Relaxed structures: Sc5InN6

In Sc5InN6, a fraction x of the Sc atoms was replaced by Al. Every composition used one cell of 12 atoms with 5 of these sites, and the atoms and the lattice relaxed.

Sc3Al2InN6 (Cm), relaxed in r2SCAN (VASP):
{"group": "Cm", "cell": {"a": 9.799, "b": 4.472, "c": 6.161, "beta": 108.34}, "sites": [["Al", "2a", 0.1676, 0.5, 0.8363], ["Al", "2a", 0.1676, 0.5, 0.3313], ["In", "2a", 0.4995, 0.5, 0.5002], ["N", "2a", 0.011, 0.5, 0.0049], ["N", "2a", 0.0155, 0.5, 0.5081], ["N", "2a", 0.1694, 0, 0.8407], ["N", "2a", 0.1703, 0, 0.3292], ["N", "2a", 0.3154, 0.5, 0.6612], ["N", "2a", 0.3166, 0.5, 0.1549], ["Sc", "2a", 0.0023, 0, 0.0006], ["Sc", "2a", 0.331, 0, 0.6658], ["Sc", "2a", 0.3337, 0, 0.1669]]}

Sc3Al2InN6 (Cm), relaxed in PBEsol (VASP):
{"group": "Cm", "cell": {"a": 9.759, "b": 4.45, "c": 6.143, "beta": 108.37}, "sites": [["Al", "2a", 0.1675, 0.5, 0.8364], ["Al", "2a", 0.1678, 0.5, 0.3312], ["In", "2a", 0.4995, 0.5, 0.5002], ["N", "2a", 0.0096, 0.5, 0.004], ["N", "2a", 0.015, 0.5, 0.5079], ["N", "2a", 0.1697, 0, 0.8417], ["N", "2a", 0.1708, 0, 0.3286], ["N", "2a", 0.3158, 0.5, 0.6621], ["N", "2a", 0.3172, 0.5, 0.1544], ["Sc", "2a", 0.0019, 0, 0.0004], ["Sc", "2a", 0.3313, 0, 0.666], ["Sc", "2a", 0.334, 0, 0.167]]}

Sc2Al3InN6 (C2/m), unstable to distortion according to a learned potential, relaxed in r2SCAN (VASP):
{"group": "C2/m", "cell": {"a": 9.708, "b": 4.355, "c": 6.15, "beta": 108.23}, "sites": [["Al", "2a", 0, 0, 0], ["Al", "4i", 0.1675, 0.5, 0.3317], ["In", "2c", 0, 0, 0.5], ["N", "2b", 0, 0.5, 0], ["N", "2d", 0, 0.5, 0.5], ["N", "4i", 0.1683, 0, 0.8423], ["N", "4i", 0.1703, 0, 0.3348], ["Sc", "4i", 0.1658, 0.5, 0.8328]]}

Sc2Al3InN6 (C2/m), unstable to distortion according to a learned potential, relaxed in PBEsol (VASP):
{"group": "C2/m", "cell": {"a": 9.685, "b": 4.343, "c": 6.136, "beta": 108.24}, "sites": [["Al", "2a", 0, 0, 0], ["Al", "4i", 0.1674, 0.5, 0.3306], ["In", "2c", 0, 0, 0.5], ["N", "2b", 0, 0.5, 0], ["N", "2d", 0, 0.5, 0.5], ["N", "4i", 0.169, 0, 0.8433], ["N", "4i", 0.1703, 0, 0.3341], ["Sc", "4i", 0.1659, 0.5, 0.8327]]}

ScAl4InN6 (C2/m), relaxed in PBEsol (VASP):
{"group": "C2/m", "cell": {"a": 9.467, "b": 4.318, "c": 5.93, "beta": 108.19}, "sites": [["Al", "4i", 0.1682, 0.5, 0.8363], ["Al", "4i", 0.1698, 0.5, 0.3331], ["In", "2c", 0, 0, 0.5], ["N", "2b", 0, 0.5, 0], ["N", "2d", 0, 0.5, 0.5], ["N", "4i", 0.1821, 0, 0.8445], ["N", "4i", 0.1839, 0, 0.3384], ["Sc", "2a", 0, 0, 0]]}

Al5InN6 (C2/m), relaxed in r2SCAN (VASP):
{"group": "C2/m", "cell": {"a": 9.274, "b": 4.194, "c": 5.883, "beta": 108.16}, "sites": [["Al", "2a", 0, 0, 0], ["Al", "4i", 0.1674, 0.5, 0.8394], ["Al", "4i", 0.1689, 0.5, 0.328], ["In", "2c", 0, 0, 0.5], ["N", "2b", 0, 0.5, 0], ["N", "2d", 0, 0.5, 0.5], ["N", "4i", 0.1734, 0, 0.8515], ["N", "4i", 0.1783, 0, 0.3251]]}

Al5InN6 (C2/m), relaxed in PBEsol (VASP):
{"group": "C2/m", "cell": {"a": 9.291, "b": 4.197, "c": 5.893, "beta": 108.19}, "sites": [["Al", "2a", 0, 0, 0], ["Al", "4i", 0.1668, 0.5, 0.839], ["Al", "4i", 0.1692, 0.5, 0.3283], ["In", "2c", 0, 0, 0.5], ["N", "2b", 0, 0.5, 0], ["N", "2d", 0, 0.5, 0.5], ["N", "4i", 0.1732, 0, 0.8514], ["N", "4i", 0.1782, 0, 0.3253]]}
